Hexagonal TbV3Ga2 from first principles

The starting structure is that of DyNi3Ga2 (P-62m), with Dy replaced by Tb, and Ni replaced by V.

Method
VASP relaxed the atoms and the lattice in PBE, with PBE PAW potentials (V_pv, Ga_d, Tb_3), a 520 eV cutoff, Gaussian smearing of 0.1 eV and 3×3×7 k-points along the computed cell's own vectors. The spins are collinear and spin–orbit coupling is left out, so no moment has an orbital part. An atom's moment is the part within a sphere round it, so the atoms' moments needn't add up to the cell's. In a test, a search of spin orders like the one below ended with antiparallel spins for three in four known antiferromagnets, and with parallel ones for seven in eight ferromagnets.

Computing times, on virtual CPUs of a shared server
Method | k-points | Work | Runs | Total CPU time
PBE (VASP) | 3×3×7 | 1 cell of 18 atoms, relaxed | 8 | 6.1 h
A total includes any relaxation, mostly from another method's geometry, and further runs for band edges, spin states, other properties or references, whose cells and meshes can differ.

The 4f electrons of Tb are frozen in the core, as in Tb³⁺, so no computed moment includes theirs. By Hund's rules the free ion has 9 μB, from spin and orbit together, and a crystal's field can lower that. The PBE formation energy is against the pure elements, each relaxed by the same method, and has no fitted corrections. In a test on known compounds, such values lay typically 0.05 eV per atom from measured enthalpies, and over 0.18 in one case of ten. It doesn't show whether the crystal is stable against other compounds.

Results
Property | Method and value
Net spin moment of the 18-atom cell, without the 4f electrons of Tb | PBE gives 0.95 μB
Formation energy | PBE gives −0.100 eV/atom
Volume | PBE gives 17.62 Å³ per atom

In PBE the state given has parallel spins, and no gap or one of under 0.1 eV. Its spins started with sizes of 2.5 μB on V. The crystal was first relaxed from a start with parallel spins, and two other patterns of signs were then tried at that geometry. The lower lay 2 meV per atom of V below the first state, so it was relaxed in its turn and is the one given. The first had no atom with a moment of 0.1 μB or more, with a net moment of 0.00 μB for this cell. So small a difference leaves the true order open. The relaxation kept the symmetry of the atoms and their starting spins. Any distortions of under 0.02 Å were then averaged out.

Structure
The crystal is hexagonal (P-62m). Its 18-atom cell in POSCAR format:
TbV3Ga2
1.0
9.5147 0 0
-4.7573 8.24 0
0 0 4.0451
V Ga Tb
9 6 3
Direct
0.6316 0.7948 0
0.2052 0.8368 0
0.1632 0.3684 0
0.3684 0.1632 0
0.7948 0.6316 0
0.8368 0.2052 0
0 0.2959 0.5
0.7041 0.7041 0.5
0.2959 0 0.5
0 0.5155 0
0.4845 0.4845 0
0.5155 0 0
0 0.7335 0.5
0.2665 0.2665 0.5
0.7335 0 0.5
0.3333 0.6667 0.5
0.6667 0.3333 0.5
0 0 0

Spin moments in μB, without the 4f electrons of Tb, in the same order of atoms:
PBE: −0.09 −0.09 −0.09 −0.09 −0.09 −0.09 0.37 0.37 0.37 0.00 0.00 0.00 0.01 0.01 0.01 0.02 0.02 0.03